IrPtLi2 (P4/mmm)

This crystal was derived from IrPtPd2 (P4/mmm) by replacing Pd by Li.

How was it computed?
Our DFT code relaxed the cell in r2SCAN, with our DFT code's soft PAW datasets, plane waves to 500 eV, Gaussian smearing of 0.1 eV. A copy was also relaxed with PBEsol (our DFT code).

Computing times, on virtual CPUs of a shared AMD EPYC server
Method | k-points | One run
r2SCAN (our DFT code) | 14×14×5 | 36 s on 1 CPU
PBEsol (our DFT code) | 14×14×5 | 25 s on 1 CPU
HSE06 (our DFT code) | 11×11×4 | 44 s on 2 CPUs
HSE12s (our DFT code) | 11×11×4 | 48 s on 2 CPUs
RPA@r2SCAN (VASP) | n/a | not given
One run is the wall time to compute the 4-atom cell from scratch, at fixed geometry with those k-points, plus any analysis of its bands, orbitals and charges, which differs between methods. The RPA's time for a cell covers about twenty starts of its program, on the primitive cell and several k-meshes, which count as one run.

A machine-learned potential finds that this structure, once disturbed, distorts and gains at least 176 meV per atom. The plasma energy is the unscreened one, from the bands' slopes on the Fermi surface, which was sampled on a fine grid of its own, and not on the k-mesh. It is not the plasmon's energy, which is shifted by transitions between bands. Among metals that have been measured, Drude fits to optical data mostly come within 10% of such values for simple and noble metals. They are up to about 40% lower for transition metals and their compounds, and lower still for strongly correlated ones. The mean over directions is a root mean square, and can be far from the value in any one direction: here the values in the basal plane and along c differ by a factor of up to 7.5. In so anisotropic a metal, the value for the direction that conducts least is rough, and can be off twofold or more. Spin-orbit coupling can matter with Ir and Pt: in tests on metals with 5d elements, it lowered the plasma energy by 5% typically and 17% at most. The product ρλ of resistivity and mean free path follows from the Fermi surface alone, which was sampled on a fine grid of its own, and not on the k-mesh. It assumes one mean free path λ for all electrons, and gives neither ρ nor λ by itself. The smaller it is, the less resistivity a thin film's or wire's surfaces add. As a guide to real films it is rough: among metals that have been measured, fits to resistivity against thickness match it for some, and are larger for most, at times tenfold. The mean over directions is a harmonic one, and can be far from the value in any one direction: here the values in the basal plane and along c differ more than tenfold. Spin-orbit coupling can matter with Ir and Pt: in tests on W and Pt, it raised ρλ by 10 to 25%.

Where are the atoms?
The crystal is tetragonal (P4/mmm). Its primitive cell in fractional coordinates:
a, b, c = 2.606, 2.606, 8.054 Å; α, β, γ = 90°, 90°, 90°
Li 0.5 0.5 0.2548
Li 0.5 0.5 0.7452
Ir 0 0 0
Pt 0 0 0.5

What is known of its stability?
At 0 K, PBEsol finds no imaginary vibration at the zone centre, though the machine-learned potential SevenNet-l3i5 finds it unstable against strain. The RPA's numerical error is about 5 meV per atom in a crystal with a clear gap and 15 in one without, or at times three times that, so it doesn't resolve smaller differences. In RPA@r2SCAN (VASP), at the r2SCAN geometry, this crystal's formation energy from the elements is −0.196 eV/atom.

What does the calculation predict?
Property | r2SCAN | PBEsol
Formation energy (eV/atom) | −0.253 | −0.176
Volume per atom (Å³) | 13.67 | 13.49
Drude plasma energy (mean over directions), in eV | 8.77 | 8.66
Resistivity times mean free path, ρλ (mean over directions), in 10⁻¹⁶ Ω m² | 5.92 | 5.81

It has no band gap in r2SCAN, and the states at the Fermi level are mainly Ir d and Pt d. It has none in HSE06 or HSE12s either. TM in the program VASP has no result, as its relaxation didn't settle in 14 steps.